Relaxed structures: Pb5S4Se

Films of Pb5S4Se were cut with (001), (100) or (110) faces. Each has the bulk's composition, and bare surfaces. Indices refer to the conventional cell of the ordered crystal (I4/m). On the cubic axes of the simpler crystal in which S and Se aren't told apart, (001) is of the type {100}, (100) is of the type {310} and (110) is of the type {210}. The in-plane lattice was held at the bulk's, and all atoms relaxed.

The (001) surface of Pb5S4Se (I4/m), 11.9 Å film, relaxed in r2SCAN (VASP):
40
Lattice="9.5129 0 0 0 9.5129 0 0 0 21.9159" pbc="T T F"
Pb 3.759 1.857 6.435
Pb 7.656 3.759 6.435
Se 4.756 4.756 6.364
Pb 1.857 5.754 6.435
Pb 5.754 7.656 6.435
Pb 0 0 6.496
S 6.679 0.976 6.621
S 0.976 2.834 6.621
S 8.537 6.679 6.621
S 2.834 8.537 6.621
S 3.781 1.92 9.127
S 7.593 3.781 9.127
S 1.92 5.732 9.127
S 5.732 7.593 9.127
Pb 4.756 4.756 9.218
Se 0 0 9.315
Pb 6.602 0.987 9.318
Pb 0.987 2.911 9.318
Pb 8.525 6.602 9.318
Pb 2.911 8.525 9.318
Pb 3.769 1.845 12.597
Pb 7.668 3.769 12.597
Se 4.756 4.756 12.6
Pb 1.845 5.744 12.597
Pb 5.744 7.668 12.597
Pb 0 0 12.698
S 6.676 0.976 12.789
S 0.976 2.836 12.789
S 8.537 6.676 12.789
S 2.836 8.537 12.789
S 3.781 1.923 15.295
S 7.59 3.781 15.295
S 1.923 5.732 15.295
S 5.732 7.59 15.295
Pb 4.756 4.756 15.42
Pb 6.614 0.998 15.481
Pb 0.998 2.899 15.481
Pb 8.515 6.614 15.481
Pb 2.899 8.515 15.481
Se 0 0 15.552

The (001) surface of Pb5S4Se (I4/m), 11.9 Å film, relaxed in PBEsol (VASP):
40
Lattice="9.3986 0 0 0 9.3986 0 0 0 21.9159" pbc="T T F"
Se 4.699 4.699 6.415
Pb 0 0 6.59
Pb 3.726 1.829 6.551
Pb 7.569 3.726 6.551
Pb 1.829 5.673 6.551
Pb 5.673 7.569 6.551
S 6.597 0.963 6.681
S 0.963 2.802 6.681
S 8.435 6.597 6.681
S 2.802 8.435 6.681
S 3.734 1.897 9.251
S 7.501 3.734 9.251
Pb 4.699 4.699 9.28
S 1.897 5.664 9.251
S 5.664 7.501 9.251
Se 0 0 9.41
Pb 6.522 0.966 9.394
Pb 0.966 2.876 9.394
Pb 8.433 6.522 9.394
Pb 2.876 8.433 9.394
Pb 3.734 1.823 12.521
Pb 7.576 3.734 12.521
Se 4.699 4.699 12.506
Pb 1.823 5.665 12.521
Pb 5.665 7.576 12.521
Pb 0 0 12.636
S 6.597 0.965 12.665
S 0.965 2.802 12.665
S 8.434 6.597 12.665
S 2.802 8.434 12.665
S 3.736 1.898 15.235
S 7.501 3.736 15.235
S 1.898 5.663 15.235
S 5.663 7.501 15.235
Pb 4.699 4.699 15.326
Pb 6.529 0.974 15.365
Pb 0.974 2.87 15.365
Pb 8.425 6.529 15.365
Pb 2.87 8.425 15.365
Se 0 0 15.501

The (100) surface of Pb5S4Se (I4/m), 9.4 Å film, relaxed in r2SCAN (VASP):
20
Lattice="6.0174 0 0 0 9.5129 0 0 0 21.4662" pbc="T T F"
Pb 0 0.856 6.573
S 3.009 0.888 6.694
S 0 7.815 7.464
Pb 3.009 7.831 7.527
Se 3.009 4.707 8.295
Pb 0 4.883 8.461
S 0 1.997 9.039
Pb 3.009 1.986 9.177
Pb 0 8.648 10.291
S 3.009 8.441 10.36
S 0 5.828 11.106
Pb 3.009 5.621 11.175
Pb 0 2.771 12.289
S 3.009 2.759 12.427
Pb 3.009 9.386 13.005
Se 0 0.049 13.171
Pb 0 6.439 13.94
S 3.009 6.454 14.002
S 0 3.868 14.773
Pb 3.009 3.901 14.893

The (100) surface of Pb5S4Se (I4/m), 9.4 Å film, relaxed in PBEsol (VASP):
20
Lattice="5.9439 0 0 0 9.3986 0 0 0 21.4662" pbc="T T F"
Pb 0 0.828 6.649
S 2.972 0.877 6.722
S 0 7.663 7.506
Pb 2.972 7.709 7.571
Se 2.972 4.654 8.313
Pb 0 4.844 8.484
S 0 1.95 9.112
Pb 2.972 1.936 9.22
Pb 0 8.558 10.301
S 2.972 8.361 10.352
S 0 5.737 11.114
Pb 2.972 5.54 11.165
Pb 0 2.763 12.246
S 2.972 2.749 12.354
Pb 2.972 9.254 12.982
Se 0 0.045 13.153
Pb 0 6.389 13.895
S 2.972 6.435 13.96
S 0 3.822 14.744
Pb 2.972 3.871 14.818

The (110) surface of Pb5S4Se (I4/m), 13.3 Å film, relaxed in r2SCAN (VASP):
20
Lattice="6.0174 0 0 -3.0087 6.7266 0 0 0 25.0829" pbc="T T F"
S 0 1.301 6.649
Pb 3.009 1.386 6.634
Pb 0 3.73 7.829
S 3.009 3.788 7.79
Pb 3.009 6.66 9.031
Se 3.009 0.047 9.185
S 0 2.629 10.385
Pb 3.009 2.736 10.512
Pb 0 5.44 11.993
S 3.009 5.461 11.968
Pb 0 1.287 13.09
S 3.009 1.266 13.115
Pb 3.009 3.99 14.57
S 0 4.097 14.697
Se 3.009 6.679 15.898
Pb 3.009 0.066 16.052
S 3.009 2.939 17.293
Pb 0 2.997 17.254
Pb 3.009 5.341 18.449
S 0 5.426 18.434

The (110) surface of Pb5S4Se (I4/m), 13.3 Å film, relaxed in PBEsol (VASP):
20
Lattice="5.9439 0 0 -2.972 6.6458 0 0 0 25.0829" pbc="T T F"
S 0 1.312 6.711
Pb 2.972 1.417 6.717
Pb 0 3.725 7.921
S 2.972 3.815 7.892
Pb 2.972 6.583 9.088
Se 2.972 0.044 9.222
S 0 2.643 10.471
Pb 2.972 2.722 10.575
S 2.972 5.378 11.93
Pb 0 5.352 11.976
Pb 0 1.294 13.107
S 2.972 1.268 13.153
Pb 2.972 3.924 14.508
S 0 4.003 14.612
Se 2.972 6.602 15.86
Pb 2.972 0.063 15.995
S 2.972 2.831 17.191
Pb 0 2.921 17.162
Pb 2.972 5.229 18.366
S 0 5.334 18.372
